Computed properties of In2Al3GaP4Sb2 (Cm)

In2Al3GaP4Sb2 was derived from InGa2As2Sb (Cm; itself made from GaAs by substitution) by replacing As by P, then replacing 75% of the Ga by Al in an ordered pattern.

Method
We optimised the atoms and lattice with plane-wave r2SCAN in our DFT code, keeping the symmetry. For comparison we relaxed it with the hybrid HSE06 (our DFT code) and PBEsol (our DFT code).

Computing times, on virtual CPUs of a shared AMD EPYC server
Method | k-points | One run
r2SCAN (our DFT code) | 7×4×7 | 3.3 min on 1 CPU
PBEsol (our DFT code) | 7×4×7 | 2.4 min on 1 CPU
OFR2 (VASP) | 7×4×7 | not given
rSCAN (VASP) | 7×4×7 | not given
HSE06 (our DFT code) | 7×4×7 | 4.3 min on 8 CPUs
One run is the wall time to compute the 12-atom cell from scratch, at fixed geometry with those k-points, plus any analysis of its bands, orbitals and charges, which differs between methods.

Spin-orbit coupling is left out of the properties listed below, though the crystal holds Sb. The formation energy's elemental references include orthorhombic P.

Structure
data_In2Al3GaP4Sb2
_symmetry_space_group_name_H-M 'Cm'
_symmetry_Int_Tables_number 8
_cell_length_a 18.035
_cell_length_b 4.122
_cell_length_c 8.282
_cell_angle_alpha 90
_cell_angle_beta 103.86
_cell_angle_gamma 90
loop_
_atom_site_label
_atom_site_fract_x
_atom_site_fract_y
_atom_site_fract_z
Al1 0.0099 0 0.0055
Al2 0.0014 0 0.4952
Al3 0.3279 0 0.1763
Ga1 0.6609 0 0.8498
P1 0.7504 0 0.1234
P2 0.0821 0 0.7945
P3 0.0753 0 0.2876
P4 0.4245 0 0.4418
In1 0.3437 0 0.652
In2 0.6584 0 0.3157
Sb1 0.7439 0 0.6325
Sb2 0.4216 0 0.9757

Stability
At 0 K, r2SCAN finds no imaginary vibration at the zone centre.

Properties
Property | Method and value
Band gap (eV) | r2SCAN gives 0.38, HSE06 gives 0.65, PBEsol gives 0.00
Formation energy (eV/atom) | r2SCAN gives −0.369, HSE06 gives −0.359, PBEsol gives −0.227
Volume per atom (Å³) | r2SCAN gives 24.91, HSE06 gives 24.86, PBEsol gives 24.64
Bulk modulus (GPa) | PBEsol gives 64

In r2SCAN the gap is direct; the valence edge is mainly Sb p; the conduction edge is mainly P s, Al s and Ga s.